Crystal record: Ga2Al2PN3 (Fmm2)

This crystal was derived from GaAlP2 (P-4m2; itself made from GaP by substitution) by replacing 75% of the P by N in an ordered pattern.

Method
PBE: plane-wave DFT (VASP), gave the structure
HSE06@PBE: hybrid DFT (GPAW), at the PBE geometry
PET-OMat-S: machine-learned potential, relaxed for itself

Computing times, on virtual CPUs of a shared server
Method | k-points | One run
PBE (VASP) | 5×5×5 | not given
revTPSS (VASP) | 5×5×5 | not given
HSE06@PBE (GPAW) | 3×3×3 | 60 s on 2 CPUs
PET-OMat-S | n/a | under 1 s on 1 CPU
One run is the wall time to compute the 8-atom cell from scratch, at fixed geometry with those k-points, plus any analysis of its bands, orbitals and charges, which differs between methods.

The formation energy's elemental references include orthorhombic P.

Structure
The crystal is orthorhombic (Fmm2). Its primitive cell in JSON:
{"lattice_angstrom": [[-3.352, 3.398, 0.0], [-3.352, -3.398, 0.0], [3.352, 0.0, 4.6402]], "species": ["Al", "Al", "N", "N", "N", "P", "Ga", "Ga"], "fractional": [[0.2326, 0.7922, 0.5248], [0.7922, 0.2326, 0.5248], [0.6183, 0.1183, 0.7366], [0.1183, 0.6183, 0.7366], [0.8826, 0.8826, 0.2653], [0.3772, 0.3772, 0.2544], [0.962, 0.962, 0.9787], [0.5168, 0.5168, 0.9787]]}

Properties
Property | PBE | HSE06@PBE | PET-OMat-S
Band gap (eV) | 1.09 | 1.98 | n/a
Formation energy (eV/atom) | −0.650 | n/a | −0.685
Volume per atom (Å³) | 13.21 | n/a | 13.22
Bulk modulus (GPa) | n/a | n/a | 139

In PBE the gap is indirect; the valence edge is mainly N p and P p.

Stability
At 0 K, PBE finds no imaginary vibration at the zone centre. Its PBE energy of mixing from GaAlP2 and GaAlN2 in the P-4m2 structure is +174 meV/atom.